Relaxed structures: TiClI2

In TiClI2, one Ti atom in 8 was replaced by Co, Zr or Hf. All runs used one cell of 32 atoms, in which the atoms and the lattice relaxed.

TiClI2 (Ama2), spin-polarized, relaxed in r2SCAN+rVV10 (doubtful: the cell's symmetry or starting geometry may have kept it from a lower structure):
{"group": "Ama2", "cell": {"a": 6.392, "b": 6.991, "c": 11.917}, "sites": [["Cl", "4b", 0.25, 0.3753, 0.6415], ["I", "4b", 0.25, 0.3269, 0.0065], ["I", "4b", 0.25, 0.3411, 0.3386], ["Ti", "4a", 0, 0, 0.005]]}

Zr substituting for Ti in TiClI2 (Ama2), 1 in 8, spin-polarized, relaxed in r2SCAN+rVV10 (doubtful: the cells may differ in a second way, such as a distortion that only some of them made, so their differences needn't come from the stated change):
32
Lattice="-6.2965 7.021 0 6.3956 7.1069 0 0 0 -11.9927" pbc="T T T"
Zr 0 0 -11.953
Ti -3.17 7.021 -11.957
Ti 3.269 7.107 -11.957
I 1.616 2.37 -11.905
I -1.565 4.751 -11.894
Ti 0.05 7.064 -11.894
I 1.664 9.377 -11.894
I -1.517 11.758 -11.905
Cl 1.69 6.175 -10.317
Cl -1.591 7.952 -10.317
Cl -4.657 6.132 -10.218
Cl 4.756 7.996 -10.218
I 1.62 2.422 -7.926
I -1.562 4.649 -7.934
I 1.661 9.479 -7.934
I -1.521 11.706 -7.926
Ti -3.148 3.511 -5.993
Ti 3.198 3.553 -5.967
Ti 0.022 3.534 -5.897
I -4.706 5.804 -5.934
I 1.64 5.845 -5.909
I -1.541 8.283 -5.909
I 4.805 8.324 -5.934
Ti 0.077 10.594 -5.897
Cl 1.641 2.644 -4.311
Cl -1.602 4.413 -4.318
Cl 1.701 9.714 -4.318
Cl -1.542 11.484 -4.311
I -4.66 5.837 -1.981
I 4.759 8.291 -1.981
I 1.659 5.965 -1.924
I -1.56 8.163 -1.924

Zr substituting for Ti in TiClI2 (Ama2), 1 in 8, spin-polarized, relaxed in rVV10 (doubtful):
32
Lattice="-6.1653 7.1005 0 6.1657 7.1008 0 0 0 -11.9884" pbc="T T T"
Zr 0 0 -11.978
Ti -3.011 7.1 -11.972
Ti 0 7.101 -11.952
Ti 3.012 7.101 -11.972
I 1.602 2.398 -11.876
I -1.602 11.803 -11.876
I -1.525 4.733 -11.848
I 1.526 9.468 -11.848
Cl -4.547 6.198 -10.207
Cl 1.527 6.215 -10.238
Cl -1.526 7.986 -10.238
Cl 4.548 8.003 -10.207
I 1.547 2.34 -7.964
I -1.537 4.767 -7.963
I 1.537 9.434 -7.963
I -1.547 11.861 -7.964
Ti -3.083 3.55 -5.992
Ti 0.001 3.551 -5.982
Ti 3.083 3.55 -5.976
Ti -0.001 10.65 -5.982
I -4.622 5.902 -5.896
I 1.544 5.903 -5.864
I -1.544 8.298 -5.864
I 4.622 8.299 -5.896
Cl 1.54 2.673 -4.268
Cl -1.543 4.414 -4.27
Cl 1.543 9.787 -4.27
Cl -1.539 11.528 -4.268
I -4.536 5.864 -2.019
I 1.513 5.881 -1.972
I -1.512 8.321 -1.972
I 4.537 8.337 -2.019

Hf substituting for Ti in TiClI2 (Ama2), 1 in 8, spin-polarized, relaxed in r2SCAN+rVV10 (doubtful):
32
Lattice="-6.3778 7.0816 0 6.3315 7.0377 0 0 0 -11.9967" pbc="T T T"
Hf 0 0 -11.957
Ti 3.037 7.04 -11.952
Ti -3.084 7.079 -11.952
I 1.614 2.329 -11.909
I -1.581 4.745 -11.903
Ti -0.023 7.06 -11.943
I 1.535 9.374 -11.903
I -1.661 11.791 -11.909
Cl -4.77 6.197 -10.278
Cl 1.511 6.159 -10.275
Cl 4.723 7.922 -10.278
Cl -1.558 7.96 -10.275
I 1.578 2.402 -7.927
I -1.596 4.663 -7.93
I 1.55 9.456 -7.93
I -1.624 11.717 -7.927
Ti -0.012 3.532 -5.975
Ti -0.034 10.587 -5.975
Ti -3.189 3.541 -5.904
Ti 3.166 3.519 -5.89
I -4.809 5.849 -5.928
I 1.547 5.827 -5.917
I -1.593 8.292 -5.917
I 4.763 8.27 -5.928
Cl 1.545 2.627 -4.309
Cl -1.572 4.428 -4.311
Cl 1.525 9.692 -4.311
Cl -1.591 11.492 -4.309
I -4.753 5.917 -1.96
I 4.707 8.202 -1.96
I 1.529 5.903 -1.95
I -1.576 8.216 -1.95

Hf substituting for Ti in TiClI2 (Ama2), 1 in 8, spin-polarized, relaxed in rVV10 (doubtful):
32
Lattice="-6.1876 7.0768 0 6.2093 7.093 0 0 0 -11.9575" pbc="T T T"
Hf 0 0 -11.931
I 1.591 2.378 -11.867
Ti -2.942 7.093 -11.933
Ti 0.011 7.085 -11.915
Ti 2.964 7.077 -11.933
I -1.569 11.792 -11.867
I -1.513 4.711 -11.819
I 1.535 9.459 -11.819
Cl -4.59 6.185 -10.207
Cl 1.527 6.182 -10.194
Cl -1.505 7.988 -10.194
Cl 4.611 7.985 -10.207
I 1.559 2.342 -7.946
I -1.543 4.754 -7.939
I 1.564 9.416 -7.939
I -1.537 11.827 -7.946
Ti -3.094 3.538 -5.97
Ti 0.005 3.544 -5.964
Ti 3.105 3.546 -5.958
Ti 0.017 10.626 -5.964
I -4.645 5.885 -5.881
I 1.553 5.892 -5.852
I -1.532 8.278 -5.852
I 4.666 8.285 -5.881
Cl 1.554 2.665 -4.258
Cl -1.546 4.399 -4.252
Cl 1.567 9.771 -4.252
Cl -1.533 11.505 -4.258
I -4.565 5.88 -1.999
I 1.512 5.861 -1.978
I -1.49 8.309 -1.978
I 4.586 8.29 -1.999
